Crystal record: NiCoAl (Cmcm)

NiCoAl was modelled from NiCuAl (Cmcm) by replacing Cu by Co.

We optimised the atoms and lattice with plane-wave PBEsol, keeping the symmetry. For comparison we relaxed it with the hybrid HSE06, the machine-learned potential PET-OMat-S and r2SCAN.

Computing times, on virtual CPUs of a shared AMD EPYC server
Method | k-points | One run
PBEsol | 11×9×11 | 65 s on 1 CPU
r2SCAN | 11×9×11 | 59 s on 1 CPU
HSE06 | 9×7×9 | 63 s on 8 CPUs
PET-OMat-S | n/a | under 1 s on 1 CPU
One run is the wall time to compute the 6-atom cell from scratch, at fixed geometry with those k-points, plus any analysis of its bands, orbitals and charges, which differs between methods.

HSE06 tends to make a metal's bands too wide and its moments too large, so a GGA is often nearer to measurement. The density of states is a broadened average over interpolated bands, and can be 20% or more from the value at the Fermi level itself. The spins were started parallel, and another order may lie lower.

{"space_group": "Cmcm (No. 63)", "abc_angstrom": [2.968, 11.834, 3.852], "angles": [90, 90, 90], "sites": [["Al", "4c", 0, 0.587, 0.25], ["Ni", "4c", 0, 0.081, 0.75], ["Co", "4c", 0, 0.2496, 0.25]]}

Formation energy (eV/atom): PBEsol gives −0.369, PET-OMat-S gives −0.368, r2SCAN gives −0.409
Spin moment per atom (μB): PBEsol gives 0.50, HSE06 gives 0.64, r2SCAN gives 0.58
Volume per atom (Å³): PBEsol gives 11.27, PET-OMat-S gives 11.64, r2SCAN gives 11.48
Bulk modulus (GPa): PBEsol gives 189, PET-OMat-S gives 166, r2SCAN gives 180
Density of states at E_F (states/eV per atom): PBEsol gives 0.82, HSE06 gives 0.28, r2SCAN gives 0.48
Shear modulus (GPa): PBEsol gives 62, PET-OMat-S gives 60, r2SCAN gives 85
Debye temperature from elasticity (K): PBEsol gives 441, PET-OMat-S gives 436, r2SCAN gives 514
Highest phonon at Γ (cm⁻¹): PBEsol gives 365, PET-OMat-S gives 351, r2SCAN gives 364

It has no band gap in PBEsol, and the states at the Fermi level are mainly Co d and Ni d. It has none in HSE06 either. The force field EAM has no result, as it relaxes the parent to another structure.

At 0 K, PBEsol finds no imaginary vibration at the zone centre.